Trigonal Au6Cu7 from first principles

The starting structure is a calculated one from the Alexandria database (agm003213000).

The geometry is from r2SCAN (our DFT code, 500 eV cutoff) under symmetry constraints. Single-point runs followed with the hybrid HSE06 (our DFT code). Values from PBEsol (our DFT code) and the machine-learned potential MACE-MPA-0 follow a separate relaxation.

Computing times, on virtual CPUs of a shared AMD EPYC server
Method | k-points | One run
r2SCAN (our DFT code) | 8×8×8 | 2.8 min on 1 CPU
r2SCAN (VASP) | 8×8×8 | not given
PBEsol (our DFT code) | 8×8×8 | 1.7 min on 1 CPU
r2SCAN+SOC (our DFT code) | 8×8×8 | 2.1 min on 4 CPUs
HSE06 (our DFT code) | 8×8×8 | 78 s on 16 CPUs
MACE-MPA-0 | n/a | under 1 s on 1 CPU
One run is the wall time to compute the 13-atom cell from scratch, at fixed geometry with those k-points, plus any analysis of its bands, orbitals and charges, which differs between methods.

HSE06 tends to make a metal's bands too wide and its moments too large, so a GGA is often nearer to measurement. The density of states is a broadened average over interpolated bands, and can be 20% or more from the value at the Fermi level itself.

Trigonal, R-3m (No. 166, hexagonal axes), with a = 4.956 Å, c = 26.243 Å
Cu 3a (0, 0, 0), 18h (0.3337, 0.1668, 0.0775)
Au 6c (0, 0, 0.1665), 6c (0, 0, 0.3433), 6c (0, 0, 0.4485)

Property | Method and value
Formation energy (eV/atom) | r2SCAN gives −0.001, PBEsol gives 0.001, MACE-MPA-0 gives −0.004
Volume per atom (Å³) | r2SCAN gives 14.31, PBEsol gives 13.99, MACE-MPA-0 gives 14.81
Bulk modulus (GPa) | PBEsol gives 165, MACE-MPA-0 gives 123
Density of states within 0.4 eV of E_F (states/eV per atom) | r2SCAN gives 0.30, HSE06 gives 0.24, PBEsol gives 0.32
Shear modulus (GPa) | PBEsol gives 29, MACE-MPA-0 gives 26
Debye temperature from elasticity (K) | PBEsol gives 195, MACE-MPA-0 gives 187
Highest phonon at Γ (cm⁻¹) | PBEsol gives 294, MACE-MPA-0 gives 265

It has no band gap in r2SCAN. It has none in HSE06 either.

At 0 K, PBEsol finds no imaginary vibration at the zone centre.